Relaxed structures: HfWSi2C4

In HfWSi2C4, one C atom in 16 (next to 4 Si) was replaced by N or Ge. All runs used one cell of 32 atoms, in which the atoms and the lattice relaxed.

HfWSi2C4 (P3m1), relaxed in r2SCAN+D3(BJ)-ATM:
{"group": "P3m1", "cell": {"a": 3.198, "c": 11.004}, "sites": [["C", "1a", 0, 0, 0.2342], ["C", "1b", "1/3", "2/3", 0.5268], ["C", "1b", "1/3", "2/3", 0.9764], ["C", "1c", "2/3", "1/3", 0.7516], ["Hf", "1b", "1/3", "2/3", 0.3235], ["Si", "1b", "1/3", "2/3", 0.8019], ["Si", "1c", "2/3", "1/3", 0.5754], ["W", "1a", 0, 0, 0.0581]]}

N substituting for C (next to 4 Si) in HfWSi2C4 (P3m1), 1 in 16, relaxed in r2SCAN:
{"group": "P3m1", "cell": {"a": 6.371, "c": 11.076}, "sites": [["C", "1b", "1/3", "2/3", 0.5269], ["C", "1b", "1/3", "2/3", 0.9765], ["C", "1c", "2/3", "1/3", 0.2358], ["C", "3d", 0.0019, 0.5009, 0.7504], ["C", "3d", 0.1673, 0.3345, 0.2341], ["C", "3d", 0.3316, 0.1658, 0.5297], ["C", "3d", 0.334, 0.167, 0.9718], ["Hf", "1b", "1/3", "2/3", 0.3237], ["Hf", "3d", 0.3327, 0.1663, 0.3236], ["N", "1a", 0, 0, 0.7499], ["Si", "1a", 0, 0, 0.5728], ["Si", "1b", "1/3", "2/3", 0.8046], ["Si", "3d", 0.0014, 0.5007, 0.5756], ["Si", "3d", 0.3381, 0.169, 0.8034], ["W", "1c", "2/3", "1/3", 0.0595], ["W", "3d", 0.1648, 0.3296, 0.0588]]}

N substituting for C (next to 4 Si) in HfWSi2C4 (P3m1), 1 in 16, relaxed in PBEsol:
{"group": "P3m1", "cell": {"a": 6.339, "c": 11.071}, "sites": [["C", "1b", "1/3", "2/3", 0.5265], ["C", "1b", "1/3", "2/3", 0.9755], ["C", "1c", "2/3", "1/3", 0.2359], ["C", "3d", 0.0018, 0.5009, 0.7499], ["C", "3d", 0.167, 0.3341, 0.2346], ["C", "3d", 0.3317, 0.1659, 0.5294], ["C", "3d", 0.3329, 0.1665, 0.9716], ["Hf", "1b", "1/3", "2/3", 0.3245], ["Hf", "3d", 0.3327, 0.1664, 0.3247], ["N", "1a", 0, 0, 0.7495], ["Si", "1a", 0, 0, 0.5727], ["Si", "1b", "1/3", "2/3", 0.8039], ["Si", "3d", 0.0014, 0.5007, 0.5752], ["Si", "3d", 0.3375, 0.1688, 0.803], ["W", "1c", "2/3", "1/3", 0.0601], ["W", "3d", 0.1655, 0.331, 0.0595]]}

N substituting for C (next to 4 Si) in HfWSi2C4 (P3m1), 1 in 16, relaxed in r2SCAN+D3(BJ)-ATM:
{"group": "P3m1", "cell": {"a": 6.354, "c": 11.055}, "sites": [["C", "1b", "1/3", "2/3", 0.527], ["C", "1b", "1/3", "2/3", 0.9766], ["C", "1c", "2/3", "1/3", 0.2358], ["C", "3d", 0.002, 0.501, 0.7503], ["C", "3d", 0.1673, 0.3346, 0.2342], ["C", "3d", 0.3317, 0.1658, 0.5299], ["C", "3d", 0.3342, 0.1671, 0.9714], ["Hf", "1b", "1/3", "2/3", 0.3241], ["Hf", "3d", 0.3328, 0.1664, 0.3239], ["N", "1a", 0, 0, 0.7498], ["Si", "1a", 0, 0, 0.5728], ["Si", "1b", "1/3", "2/3", 0.8047], ["Si", "3d", 0.0015, 0.5007, 0.5756], ["Si", "3d", 0.338, 0.169, 0.8031], ["W", "1c", "2/3", "1/3", 0.0595], ["W", "3d", 0.1644, 0.3288, 0.0589]]}

Ge substituting for C (next to 4 Si) in HfWSi2C4 (P3m1), 1 in 16, relaxed in r2SCAN:
{"group": "P3m1", "cell": {"a": 6.563, "c": 11.02}, "sites": [["C", "1b", "1/3", "2/3", 0.5301], ["C", "1b", "1/3", "2/3", 0.983], ["C", "1c", "2/3", "1/3", 0.2379], ["C", "3d", 0.1704, 0.3408, 0.2343], ["C", "3d", 0.3432, 0.1716, 0.9844], ["C", "3d", 0.3473, 0.1736, 0.5197], ["C", "3d", 0.5011, 0.0022, 0.7541], ["Ge", "1a", 0, 0, 0.7441], ["Hf", "1b", "1/3", "2/3", 0.324], ["Hf", "3d", 0.3324, 0.1662, 0.3179], ["Si", "1a", 0, 0, 0.5313], ["Si", "1b", "1/3", "2/3", 0.8074], ["Si", "3d", 0.3703, 0.1852, 0.8121], ["Si", "3d", 0.501, 0.0021, 0.5757], ["W", "1c", "2/3", "1/3", 0.0623], ["W", "3d", 0.1634, 0.3269, 0.0591]]}

Ge substituting for C (next to 4 Si) in HfWSi2C4 (P3m1), 1 in 16, relaxed in PBEsol:
{"group": "P3m1", "cell": {"a": 6.527, "c": 11.005}, "sites": [["C", "1b", "1/3", "2/3", 0.5312], ["C", "1b", "1/3", "2/3", 0.9829], ["C", "1c", "2/3", "1/3", 0.2372], ["C", "3d", 0.1708, 0.3416, 0.2355], ["C", "3d", 0.34, 0.17, 0.9834], ["C", "3d", 0.3468, 0.1734, 0.5205], ["C", "3d", 0.5005, 0.001, 0.7539], ["Ge", "1a", 0, 0, 0.7405], ["Hf", "1b", "1/3", "2/3", 0.3264], ["Hf", "3d", 0.333, 0.1665, 0.3182], ["Si", "1a", 0, 0, 0.5248], ["Si", "1b", "1/3", "2/3", 0.8072], ["Si", "3d", 0.3711, 0.1856, 0.8121], ["Si", "3d", 0.5007, 0.0014, 0.5761], ["W", "1c", "2/3", "1/3", 0.0619], ["W", "3d", 0.1641, 0.3281, 0.0602]]}

Ge substituting for C (next to 4 Si) in HfWSi2C4 (P3m1), 1 in 16, relaxed in r2SCAN+D3(BJ)-ATM:
{"group": "P3m1", "cell": {"a": 6.545, "c": 11.0}, "sites": [["C", "1b", "1/3", "2/3", 0.5305], ["C", "1b", "1/3", "2/3", 0.9831], ["C", "1c", "2/3", "1/3", 0.2382], ["C", "3d", 0.1706, 0.3412, 0.2343], ["C", "3d", 0.3437, 0.1719, 0.9837], ["C", "3d", 0.3474, 0.1737, 0.5201], ["C", "3d", 0.5009, 0.0019, 0.754], ["Ge", "1a", 0, 0, 0.7436], ["Hf", "1b", "1/3", "2/3", 0.3247], ["Hf", "3d", 0.3324, 0.1662, 0.3182], ["Si", "1a", 0, 0, 0.5308], ["Si", "1b", "1/3", "2/3", 0.8075], ["Si", "3d", 0.3703, 0.1852, 0.8118], ["Si", "3d", 0.501, 0.002, 0.5758], ["W", "1c", "2/3", "1/3", 0.0624], ["W", "3d", 0.1629, 0.3258, 0.0591]]}
